Relaxed structures: K2NaRhF6

In K2NaRhF6, every K atom was replaced by Rb or Tl. Each began in the structure of K2NaRhF6, and the atoms and the lattice relaxed within its symmetry.

K2NaRhF6 (Fm-3m), relaxed in r2SCAN (VASP):
{"group": "Fm-3m", "cell": {"a": 8.323}, "sites": [["F", "24e", 0, 0, 0.238], ["K", "8c", 0.25, 0.25, 0.25], ["Na", "4b", 0, 0, 0.5], ["Rh", "4a", 0, 0, 0]]}

K2NaRhF6 (Fm-3m), relaxed in vdW-DF-cx (SIESTA):
{"group": "Fm-3m", "cell": {"a": 8.392}, "sites": [["F", "24e", 0, 0, 0.2368], ["K", "8c", 0.25, 0.25, 0.25], ["Na", "4b", 0, 0, 0.5], ["Rh", "4a", 0, 0, 0]]}

Rb2NaRhF6 (Fm-3m), relaxed in r2SCAN (VASP):
{"group": "Fm-3m", "cell": {"a": 8.46}, "sites": [["F", "24e", 0, 0, 0.2354], ["Na", "4b", 0, 0, 0.5], ["Rb", "8c", 0.25, 0.25, 0.25], ["Rh", "4a", 0, 0, 0]]}

Rb2NaRhF6 (Fm-3m), relaxed in PBEsol (Quantum ESPRESSO):
{"group": "Fm-3m", "cell": {"a": 8.484}, "sites": [["F", "24e", 0, 0, 0.2337], ["Na", "4b", 0, 0, 0.5], ["Rb", "8c", 0.25, 0.25, 0.25], ["Rh", "4a", 0, 0, 0]]}

Rb2NaRhF6 (Fm-3m), relaxed in vdW-DF-cx (SIESTA):
{"group": "Fm-3m", "cell": {"a": 8.497}, "sites": [["F", "24e", 0, 0, 0.2349], ["Na", "4b", 0, 0, 0.5], ["Rb", "8c", 0.25, 0.25, 0.25], ["Rh", "4a", 0, 0, 0]]}

Tl2NaRhF6 (Fm-3m), relaxed in r2SCAN (VASP):
{"group": "Fm-3m", "cell": {"a": 8.47}, "sites": [["F", "24e", 0, 0, 0.2351], ["Na", "4b", 0, 0, 0.5], ["Rh", "4a", 0, 0, 0], ["Tl", "8c", 0.25, 0.25, 0.25]]}

Tl2NaRhF6 (Fm-3m), relaxed in vdW-DF-cx (SIESTA):
{"group": "Fm-3m", "cell": {"a": 8.495}, "sites": [["F", "24e", 0, 0, 0.2347], ["Na", "4b", 0, 0, 0.5], ["Rh", "4a", 0, 0, 0], ["Tl", "8c", 0.25, 0.25, 0.25]]}

Rb2NaRhF6 (Fm-3m), held on the lattice of K2NaRhF6, relaxed in r2SCAN (VASP):
{"group": "Fm-3m", "cell": {"a": 8.323}, "sites": [["F", "24e", 0, 0, 0.2379], ["Na", "4b", 0, 0, 0.5], ["Rb", "8c", 0.25, 0.25, 0.25], ["Rh", "4a", 0, 0, 0]]}

Rb2NaRhF6 (Fm-3m), held on the lattice of K2NaRhF6, relaxed in vdW-DF-cx (SIESTA):
{"group": "Fm-3m", "cell": {"a": 8.394}, "sites": [["F", "24e", 0, 0, 0.2367], ["Na", "4b", 0, 0, 0.5], ["Rb", "8c", 0.25, 0.25, 0.25], ["Rh", "4a", 0, 0, 0]]}
